Computed properties of Ni5Au7AgSn3 (Amm2)

The starting structure is that of Au3Sn (P6_3/mmc), with 1/4 of the Sn replaced by Ag and 5/12 of the Au replaced by Ni in one ordered arrangement.

The geometry is from PBEsol (420 eV cutoff) under symmetry constraints. Values from the machine-learned potential MACE-MPA-0 follow a separate relaxation.

Computing times, on virtual CPUs of a shared Intel Xeon (Granite Rapids) server
Method | k-points | One run
PBEsol | 4×7×7 | 2.1 min on 6 CPUs
r2SCAN+rVV10 | 4×7×7 | 4.7 min on 2 CPUs
MACE-MPA-0 | n/a | under 1 s on 1 CPU
One run is the wall time to compute the 16-atom cell from scratch, at fixed geometry with those k-points, plus any analysis of its bands, orbitals and charges, which differs between methods.

A machine-learned potential finds that this structure, once disturbed, distorts and gains at least 27 meV per atom. The density of states is a broadened average over interpolated bands, and can be 20% or more from the value at the Fermi level itself. The properties listed below are for a state with no moment on Ni.

data_Ni5Au7AgSn3
_symmetry_space_group_name_H-M 'Amm2'
_symmetry_Int_Tables_number 38
_cell_length_a 9.03
_cell_length_b 5.621
_cell_length_c 9.958
_cell_angle_alpha 90
_cell_angle_beta 90
_cell_angle_gamma 90
loop_
_atom_site_label
_atom_site_fract_x
_atom_site_fract_y
_atom_site_fract_z
Ni1 0.2436 0 0.1648
Ni2 0 0 0.8502
Ni3 0 0.2186 0.0795
Ag1 0 0 0.3154
Sn1 0.5 0 0.3252
Sn2 0.2064 0 0.6692
Au1 0.2356 0.2519 0.4222
Au2 0.5 0 0.8287
Au3 0.5 0.2478 0.0825

At 0 K, MACE-MPA-0 finds a vibration that is very soft or unstable.

Property | PBEsol | MACE-MPA-0
Formation energy (eV/atom) | 0.015 | 0.027
Volume per atom (Å³) | 15.80 | 16.73
Density of states within 0.4 eV of E_F (states/eV per atom) | 0.64 | n/a

It has no band gap in PBEsol.